Computed properties of La2AlSbTe6 (Cm)

La2AlSbTe6 was derived from Bi2InSbTe6 (Cm; itself made from Bi2Te3 by substitution) by replacing Bi by La, then replacing In by Al.

How was it computed?
r2SCAN+D3(BJ): meta-GGA DFT (our DFT code), gave the structure
HSE06+D3(BJ): hybrid DFT (our DFT code), relaxed for itself

Computing times, on virtual CPUs of a shared AMD EPYC server
Method | k-points | One run
r2SCAN+D3(BJ) (our DFT code) | 6×4×6 | 3.3 min on 1 CPU
r2SCAN+D3(BJ)-ATM (our DFT code) | 6×4×6 | 87 s on 2 CPUs
LC-ωPBE (VASP) | 3×2×3 | not given
HSE06+D3(BJ) (our DFT code) | 4×2×4 | 1.7 min on 2 CPUs
One run is the wall time to compute the 10-atom cell from scratch, at fixed geometry with those k-points, plus any analysis of its bands, orbitals and charges, which differs between methods. Semilocal runs correct the energies, forces and stresses of HSE06+D3(BJ) (our DFT code) for a coarse k-mesh, and a single run's time leaves them out.

Spin-orbit coupling is left out of the properties listed below, though the crystal holds Sb and Te. HSE06+D3(BJ) (our DFT code): In tests on layered crystals, this functional made a layer's own lattice about 1% too small, and put the layers about 3% too close. The HSE06+D3(BJ) k-mesh is coarse, which can put its gap about 0.05 eV off.

Where are the atoms?
The crystal is monoclinic, Cm (No. 8), with a = 21.479 Å, b = 4.297 Å, c = 7.864 Å, β = 96.8°. Its sites are Al 2a (0.3933, 0, 0.849); Sb 2a (0.6028, 0, 0.177); Te 2a (0.1733, 0, 0.367), 2a (0.9883, 0, 0.973), 2a (0.3227, 0, 0.099), 2a (0.6767, 0, 0.898), 2a (0.5042, 0, 0.480), 2a (0.8431, 0, 0.658); La 2a (0.9057, 0, 0.305), 2a (0.0899, 0, 0.695).

What is known of its stability?
At 0 K, r2SCAN+D3(BJ) finds it unstable, with imaginary vibration at the zone centre (down to 51i cm⁻¹).

What does the calculation predict?
Property | Method and value
Band gap (eV) | r2SCAN+D3(BJ) gives 0.89, HSE06+D3(BJ) gives 0.99
Formation energy (eV/atom) | r2SCAN+D3(BJ) gives −0.952, HSE06+D3(BJ) gives −0.918
Volume per atom (Å³) | r2SCAN+D3(BJ) gives 36.04, HSE06+D3(BJ) gives 33.48
Harmonic-mean electron mass (m_e) | r2SCAN+D3(BJ) gives 0.277

In r2SCAN+D3(BJ) the gap is indirect; the valence edge is mainly Te p. LC-ωPBE typically makes a semiconductor's gap 4.5 eV too wide. The hybrid LC-ωPBE in the program VASP disagrees on the band gap, giving 5.64 eV. Local-orbital LDA in the program CP2K disagrees on the band gap, giving 0.51 eV.